Relaxed structures: WCo

In WCo, one Co atom in 18 was replaced by Al, Ni or Ir. All runs used one cell of 36 atoms, in which the atoms and the lattice relaxed.

WCo (P63/mmc), relaxed in SOGGA (VASP):
{"group": "P6_3/mmc", "cell": {"a": 4.766, "c": 7.715}, "sites": [["Co", "6h", 0.1746, 0.3493, 0.75], ["W", "2a", 0, 0, 0], ["W", "4f", "1/3", "2/3", 0.0748]]}

WCo (P63/mmc), relaxed in HSE06 (our DFT code):
{"group": "P6_3/mmc", "cell": {"a": 4.786, "c": 7.69}, "sites": [["Co", "6h", 0.1743, 0.3485, 0.75], ["W", "2a", 0, 0, 0], ["W", "4f", "1/3", "2/3", 0.0768]]}

Al substituting for Co in WCo (P63/mmc), 1 in 18, relaxed in r2SCAN (our DFT code):
{"group": "Amm2", "cell": {"a": 7.779, "b": 14.424, "c": 8.309}, "sites": [["Al", "2b", 0.5, 0, 0.479], ["Co", "2a", 0, 0, 0.8435], ["Co", "4d", 0, 0.0793, 0.081], ["Co", "4d", 0, 0.0876, 0.582], ["Co", "4d", 0, 0.1661, 0.3433], ["Co", "4d", 0, 0.2457, 0.5818], ["Co", "4e", 0.5, 0.0817, 0.2441], ["Co", "4e", 0.5, 0.0866, 0.7496], ["Co", "4e", 0.5, 0.167, 0.9889], ["Co", "4e", 0.5, 0.2459, 0.7516], ["W", "4c", 0.1738, 0, 0.3381], ["W", "4c", 0.2452, 0, 0.6738], ["W", "4c", 0.3276, 0, 0.0018], ["W", "8f", 0.1739, 0.1676, 0.8351], ["W", "8f", 0.249, 0.1666, 0.1662], ["W", "8f", 0.3225, 0.1676, 0.5001]]}

Al substituting for Co in WCo (P63/mmc), 1 in 18, relaxed in PBEsol (our DFT code):
{"group": "Amm2", "cell": {"a": 7.779, "b": 14.363, "c": 8.27}, "sites": [["Al", "2b", 0.5, 0, 0.4801], ["Co", "2a", 0, 0, 0.8431], ["Co", "4d", 0, 0.0794, 0.0808], ["Co", "4d", 0, 0.0874, 0.5818], ["Co", "4d", 0, 0.1661, 0.3429], ["Co", "4d", 0, 0.2457, 0.5818], ["Co", "4e", 0.5, 0.0816, 0.2444], ["Co", "4e", 0.5, 0.0866, 0.75], ["Co", "4e", 0.5, 0.1671, 0.9894], ["Co", "4e", 0.5, 0.246, 0.7517], ["W", "4c", 0.1736, 0, 0.3375], ["W", "4c", 0.2452, 0, 0.6741], ["W", "4c", 0.3275, 0, 0.0017], ["W", "8f", 0.1742, 0.1677, 0.8349], ["W", "8f", 0.249, 0.1666, 0.1661], ["W", "8f", 0.3222, 0.1678, 0.5001]]}

Al substituting for Co in WCo (P63/mmc), 1 in 18, relaxed in SOGGA (VASP):
{"group": "Amm2", "cell": {"a": 7.762, "b": 14.328, "c": 8.252}, "sites": [["Al", "2b", 0.5, 0, 0.4802], ["Co", "2a", 0, 0, 0.8434], ["Co", "4d", 0, 0.0793, 0.0807], ["Co", "4d", 0, 0.0876, 0.5819], ["Co", "4d", 0, 0.166, 0.3431], ["Co", "4d", 0, 0.2457, 0.5814], ["Co", "4e", 0.5, 0.0815, 0.2443], ["Co", "4e", 0.5, 0.0867, 0.7503], ["Co", "4e", 0.5, 0.1671, 0.9893], ["Co", "4e", 0.5, 0.246, 0.7519], ["W", "4c", 0.1741, 0, 0.3373], ["W", "4c", 0.2451, 0, 0.6738], ["W", "4c", 0.3267, 0, 0.0017], ["W", "8f", 0.1748, 0.1676, 0.8349], ["W", "8f", 0.249, 0.1666, 0.1662], ["W", "8f", 0.3218, 0.1677, 0.5001]]}

Al substituting for Co in WCo (P63/mmc), 1 in 18, relaxed in HSE06 (our DFT code):
{"group": "Amm2", "cell": {"a": 7.733, "b": 14.399, "c": 8.286}, "sites": [["Al", "2b", 0.5, 0, 0.4751], ["Co", "2a", 0, 0, 0.844], ["Co", "4d", 0, 0.0794, 0.0824], ["Co", "4d", 0, 0.088, 0.5838], ["Co", "4d", 0, 0.1658, 0.3442], ["Co", "4d", 0, 0.2455, 0.5829], ["Co", "4e", 0.5, 0.0824, 0.2426], ["Co", "4e", 0.5, 0.0862, 0.7474], ["Co", "4e", 0.5, 0.1668, 0.9876], ["Co", "4e", 0.5, 0.2461, 0.7505], ["W", "4c", 0.1728, 0, 0.3402], ["W", "4c", 0.2463, 0, 0.6733], ["W", "4c", 0.3282, 0, 0.0016], ["W", "8f", 0.1722, 0.1675, 0.8353], ["W", "8f", 0.2491, 0.1664, 0.1661], ["W", "8f", 0.323, 0.1675, 0.5006]]}

Ni substituting for Co in WCo (P63/mmc), 1 in 18, relaxed in r2SCAN (our DFT code):
{"group": "Amm2", "cell": {"a": 7.754, "b": 14.386, "c": 8.303}, "sites": [["Co", "2a", 0, 0, 0.8415], ["Co", "4d", 0, 0.0795, 0.0797], ["Co", "4d", 0, 0.0874, 0.58], ["Co", "4d", 0, 0.1665, 0.3416], ["Co", "4d", 0, 0.2461, 0.5801], ["Co", "4e", 0.5, 0.0798, 0.2515], ["Co", "4e", 0.5, 0.0871, 0.7522], ["Co", "4e", 0.5, 0.1662, 0.9914], ["Co", "4e", 0.5, 0.2461, 0.7532], ["Ni", "2b", 0.5, 0, 0.4917], ["W", "4c", 0.1735, 0, 0.334], ["W", "4c", 0.2487, 0, 0.6683], ["W", "4c", 0.3257, 0, 0.9998], ["W", "8f", 0.1742, 0.1667, 0.834], ["W", "8f", 0.25, 0.1665, 0.1667], ["W", "8f", 0.325, 0.1669, 0.5]]}

Ni substituting for Co in WCo (P63/mmc), 1 in 18, relaxed in PBEsol (our DFT code):
{"group": "Amm2", "cell": {"a": 7.754, "b": 14.323, "c": 8.264}, "sites": [["Co", "2a", 0, 0, 0.8412], ["Co", "4d", 0, 0.0796, 0.0796], ["Co", "4d", 0, 0.0873, 0.5801], ["Co", "4d", 0, 0.1665, 0.3414], ["Co", "4d", 0, 0.2461, 0.5801], ["Co", "4e", 0.5, 0.0798, 0.2516], ["Co", "4e", 0.5, 0.0871, 0.7523], ["Co", "4e", 0.5, 0.1663, 0.9916], ["Co", "4e", 0.5, 0.2462, 0.7532], ["Ni", "2b", 0.5, 0, 0.4919], ["W", "4c", 0.1736, 0, 0.3339], ["W", "4c", 0.2488, 0, 0.6683], ["W", "4c", 0.3256, 0, 0.9999], ["W", "8f", 0.1744, 0.1668, 0.834], ["W", "8f", 0.2499, 0.1664, 0.1667], ["W", "8f", 0.3248, 0.1669, 0.5]]}

Ni substituting for Co in WCo (P63/mmc), 1 in 18, relaxed in SOGGA (VASP):
{"group": "Amm2", "cell": {"a": 7.734, "b": 14.291, "c": 8.247}, "sites": [["Co", "2a", 0, 0, 0.8415], ["Co", "4d", 0, 0.0795, 0.0796], ["Co", "4d", 0, 0.0874, 0.58], ["Co", "4d", 0, 0.1665, 0.3416], ["Co", "4d", 0, 0.2461, 0.5799], ["Co", "4e", 0.5, 0.0797, 0.2518], ["Co", "4e", 0.5, 0.0872, 0.7523], ["Co", "4e", 0.5, 0.1661, 0.9915], ["Co", "4e", 0.5, 0.2461, 0.7535], ["Ni", "2b", 0.5, 0, 0.4918], ["W", "4c", 0.1742, 0, 0.3339], ["W", "4c", 0.2488, 0, 0.6683], ["W", "4c", 0.325, 0, 0.9999], ["W", "8f", 0.1749, 0.1667, 0.8339], ["W", "8f", 0.2499, 0.1665, 0.1667], ["W", "8f", 0.3243, 0.1669, 0.5]]}

Ni substituting for Co in WCo (P63/mmc), 1 in 18, relaxed in HSE06 (our DFT code):
{"group": "Amm2", "cell": {"a": 7.724, "b": 14.336, "c": 8.279}, "sites": [["Co", "2b", 0.5, 0, 0.5085], ["Co", "4d", 0, 0.0796, 0.9155], ["Co", "4d", 0, 0.0867, 0.4181], ["Co", "4d", 0, 0.1662, 0.6578], ["Co", "4d", 0, 0.2466, 0.4193], ["Co", "4e", 0.5, 0.0799, 0.7469], ["Co", "4e", 0.5, 0.0874, 0.2473], ["Co", "4e", 0.5, 0.1664, 0.0081], ["Co", "4e", 0.5, 0.2463, 0.2474], ["Ni", "2a", 0, 0, 0.1584], ["W", "4c", 0.1731, 0, 0.666], ["W", "4c", 0.2513, 0, 0.3352], ["W", "4c", 0.3284, 0, 0.0012], ["W", "8f", 0.1734, 0.1671, 0.1667], ["W", "8f", 0.2498, 0.1663, 0.8337], ["W", "8f", 0.3277, 0.1667, 0.5014]]}

Ir substituting for Co in WCo (P63/mmc), 1 in 18, relaxed in r2SCAN (our DFT code):
{"group": "Amm2", "cell": {"a": 7.763, "b": 14.419, "c": 8.364}, "sites": [["Co", "2b", 0.5, 0, 0.5122], ["Co", "4d", 0, 0.0804, 0.9102], ["Co", "4d", 0, 0.0874, 0.4255], ["Co", "4d", 0, 0.1688, 0.6583], ["Co", "4d", 0, 0.2464, 0.4204], ["Co", "4e", 0.5, 0.0794, 0.7477], ["Co", "4e", 0.5, 0.0876, 0.2465], ["Co", "4e", 0.5, 0.1669, 0.0083], ["Co", "4e", 0.5, 0.2462, 0.2454], ["Ir", "2a", 0, 0, 0.1556], ["W", "4c", 0.1736, 0, 0.6668], ["W", "4c", 0.2557, 0, 0.3392], ["W", "4c", 0.3286, 0, 0.9992], ["W", "8f", 0.1756, 0.1683, 0.1668], ["W", "8f", 0.2507, 0.167, 0.8326], ["W", "8f", 0.3255, 0.1671, 0.5]]}

Ir substituting for Co in WCo (P63/mmc), 1 in 18, relaxed in PBEsol (our DFT code):
{"group": "Amm2", "cell": {"a": 7.76, "b": 14.357, "c": 8.328}, "sites": [["Co", "2b", 0.5, 0, 0.5123], ["Co", "4d", 0, 0.0804, 0.9101], ["Co", "4d", 0, 0.0874, 0.425], ["Co", "4d", 0, 0.1689, 0.6583], ["Co", "4d", 0, 0.2464, 0.4202], ["Co", "4e", 0.5, 0.0794, 0.7481], ["Co", "4e", 0.5, 0.0876, 0.2466], ["Co", "4e", 0.5, 0.167, 0.0082], ["Co", "4e", 0.5, 0.2464, 0.2453], ["Ir", "2a", 0, 0, 0.1555], ["W", "4c", 0.1738, 0, 0.6668], ["W", "4c", 0.2556, 0, 0.3393], ["W", "4c", 0.3281, 0, 0.9994], ["W", "8f", 0.1758, 0.1682, 0.1667], ["W", "8f", 0.2507, 0.1671, 0.8326], ["W", "8f", 0.3255, 0.1672, 0.5]]}

Ir substituting for Co in WCo (P63/mmc), 1 in 18, relaxed in SOGGA (VASP):
{"group": "Amm2", "cell": {"a": 7.743, "b": 14.324, "c": 8.308}, "sites": [["Co", "2a", 0, 0, 0.8459], ["Co", "4d", 0, 0.0793, 0.0813], ["Co", "4d", 0, 0.0877, 0.5797], ["Co", "4d", 0, 0.167, 0.3417], ["Co", "4d", 0, 0.2462, 0.5788], ["Co", "4e", 0.5, 0.0803, 0.2434], ["Co", "4e", 0.5, 0.0874, 0.7587], ["Co", "4e", 0.5, 0.169, 0.9915], ["Co", "4e", 0.5, 0.2462, 0.7534], ["Ir", "2b", 0.5, 0, 0.4887], ["W", "4c", 0.1725, 0, 0.3327], ["W", "4c", 0.2442, 0, 0.6727], ["W", "4c", 0.3256, 0, 0.0002], ["W", "8f", 0.1751, 0.1672, 0.8334], ["W", "8f", 0.2492, 0.1671, 0.1659], ["W", "8f", 0.3237, 0.1681, 0.5]]}

Ir substituting for Co in WCo (P63/mmc), 1 in 18, relaxed in HSE06 (our DFT code):
{"group": "Amm2", "cell": {"a": 7.72, "b": 14.375, "c": 8.348}, "sites": [["Co", "2b", 0.5, 0, 0.512], ["Co", "4d", 0, 0.0808, 0.9097], ["Co", "4d", 0, 0.0875, 0.4268], ["Co", "4d", 0, 0.169, 0.6587], ["Co", "4d", 0, 0.2466, 0.4199], ["Co", "4e", 0.5, 0.0795, 0.7477], ["Co", "4e", 0.5, 0.0874, 0.2467], ["Co", "4e", 0.5, 0.1672, 0.0082], ["Co", "4e", 0.5, 0.2462, 0.2451], ["Ir", "2a", 0, 0, 0.1555], ["W", "4c", 0.1717, 0, 0.6667], ["W", "4c", 0.256, 0, 0.3393], ["W", "4c", 0.3291, 0, 0.9994], ["W", "8f", 0.1741, 0.1684, 0.167], ["W", "8f", 0.251, 0.1669, 0.8325], ["W", "8f", 0.3266, 0.1669, 0.4995]]}
